Relaxed structures: InGaZnO4

In InGaZnO4, every Zn atom was replaced by Mg or Cd. Each began in the structure of InGaZnO4, and the atoms and the lattice relaxed within its symmetry.

InGaZnO4 (R3m), relaxed in PBE (VASP):
{"group": "R3m", "cell": {"a": 3.361, "c": 26.152}, "sites": [["Ga", "3a", 0, 0, 0.213], ["In", "3a", 0, 0, 0.9969], ["O", "3a", 0, 0, 0.1365], ["O", "3a", 0, 0, 0.2888], ["O", "3a", 0, 0, 0.7046], ["O", "3a", 0, 0, 0.879], ["Zn", "3a", 0, 0, 0.7812]]}

InGaMgO4 (R3m), relaxed in PBE (VASP):
{"group": "R3m", "cell": {"a": 3.384, "c": 25.58}, "sites": [["Ga", "3a", 0, 0, 0.2123], ["In", "3a", 0, 0, 0.9983], ["Mg", "3a", 0, 0, 0.7847], ["O", "3a", 0, 0, 0.1348], ["O", "3a", 0, 0, 0.2886], ["O", "3a", 0, 0, 0.7059], ["O", "3a", 0, 0, 0.8756]]}

InGaCdO4 (R3m), relaxed in PBE (VASP):
{"group": "R3m", "cell": {"a": 3.431, "c": 27.434}, "sites": [["Cd", "3a", 0, 0, 0.7777], ["Ga", "3a", 0, 0, 0.2157], ["In", "3a", 0, 0, 0.9914], ["O", "3a", 0, 0, 0.1447], ["O", "3a", 0, 0, 0.2883], ["O", "3a", 0, 0, 0.6977], ["O", "3a", 0, 0, 0.8845]]}

InGaCdO4 (R3m), held on the lattice of InGaZnO4, relaxed in PBE (VASP):
{"group": "R3m", "cell": {"a": 3.361, "c": 26.152}, "sites": [["Cd", "3a", 0, 0, 0.7776], ["Ga", "3a", 0, 0, 0.2158], ["In", "3a", 0, 0, 0.9915], ["O", "3a", 0, 0, 0.144], ["O", "3a", 0, 0, 0.2889], ["O", "3a", 0, 0, 0.6973], ["O", "3a", 0, 0, 0.8848]]}
